Mn6MoO12 (R-3)

The starting structure is that of In6WO12 (R-3), with In replaced by Mn, and W replaced by Mo.

VASP relaxed the atoms and the lattice in PBE+U, with PBE PAW potentials (O, Mn_pv, Mo_pv), a 520 eV cutoff, Gaussian smearing of 0.05 eV, U = 3.9 eV on Mn d, U = 4.38 eV on Mo d and 4×4×4 k-points along the computed cell's own vectors. r2SCAN was run once at that geometry, with no U, from the same starting spins. The spins are collinear and spin–orbit coupling is left out, so no moment has an orbital part. An atom's moment is the part within a sphere round it, so the atoms' moments needn't add up to the cell's. In a test, such moments on V to Ni lay typically 0.2 to 0.4 μB from measured ordered moments. In a test, a search of spin orders like the one below ended with antiparallel spins for three in four known antiferromagnets, and with parallel ones for seven in eight ferromagnets.

Computing times, on virtual CPUs of a shared Intel Xeon server
Method | k-points | Work | Runs | Total CPU time
PBE+U (VASP) | 4×4×4 | 1 cell of 19 atoms, relaxed | 4 | 58 min
r2SCAN (VASP) | 4×4×4 | 1 cell of 19 atoms, fixed geometry | 1 | 27 min
A total includes any relaxation, mostly from another method's geometry, and further runs for band edges, spin states, other properties or references, whose cells and meshes can differ.

The PBE+U formation energy is against the pure elements, each relaxed by the same method but with no U on Mn or Mo. It includes the fitted corrections of Wang et al. (2021) that the Materials Project uses: −0.687 eV for each O, −1.668 eV for each Mn and −3.202 eV for each Mo. In a test on known compounds, such values lay typically 0.05 eV per atom from measured enthalpies, and over 0.18 in one case of ten. It doesn't show whether the crystal is stable against other compounds.

The crystal is trigonal (R-3). Its 19-atom cell in extended XYZ format, in Å:
19
Lattice="4.6351 2.6761 2.756 -4.6351 2.6761 2.756 0 -5.3521 2.756" pbc="T T T"
O -0.941 -1.789 4.979
O -1.079 1.709 4.979
O 2.02 0.08 4.979
O 0.941 1.789 3.289
O 1.079 -1.709 3.289
O -2.02 -0.08 3.289
O 4.005 1.22 3.828
O 3.059 -2.859 4.44
O 0.946 4.078 4.44
O -4.005 -1.22 4.44
O -3.059 2.859 3.828
O -0.946 -4.078 3.828
Mn -0.81 -2.023 2.933
Mn -1.347 1.713 2.933
Mn 2.157 0.31 2.933
Mn 0.81 2.023 5.336
Mn 1.347 -1.713 5.336
Mn -2.157 -0.31 5.336
Mo 0 0 0

Spin moments in μB, in the same order of atoms:
PBE+U: −0.11 −0.11 −0.11 −0.11 −0.11 −0.11 −0.03 −0.03 −0.03 −0.03 −0.03 −0.03 3.99 3.99 3.99 3.99 3.99 3.99 0.29
r2SCAN: −0.04 −0.04 −0.04 −0.04 −0.04 −0.04 0.02 0.02 0.02 0.02 0.02 0.02 3.84 3.84 3.84 3.84 3.84 3.84 0.29

Net spin moment of the 19-atom cell: PBE+U gives 24.00 μB, r2SCAN gives 23.99 μB
Formation energy: PBE+U gives −1.962 eV/atom
Volume: PBE+U gives 10.80 Å³ per atom

In PBE+U the state given has parallel spins, and a gap at the computed k-points. Its spins started with sizes of 5 μB on Mn and 1 μB on Mo. The crystal was first relaxed from a start with parallel spins, and two other patterns of signs were then tried at that geometry. The first state is the one given. The nearest other had antiparallel spins that cancel, and lay 47 meV per atom of Mn above it. An order that wasn't tried may lie lower. The relaxation kept the symmetry of the atoms and their starting spins. Any distortions of under 0.02 Å were then averaged out.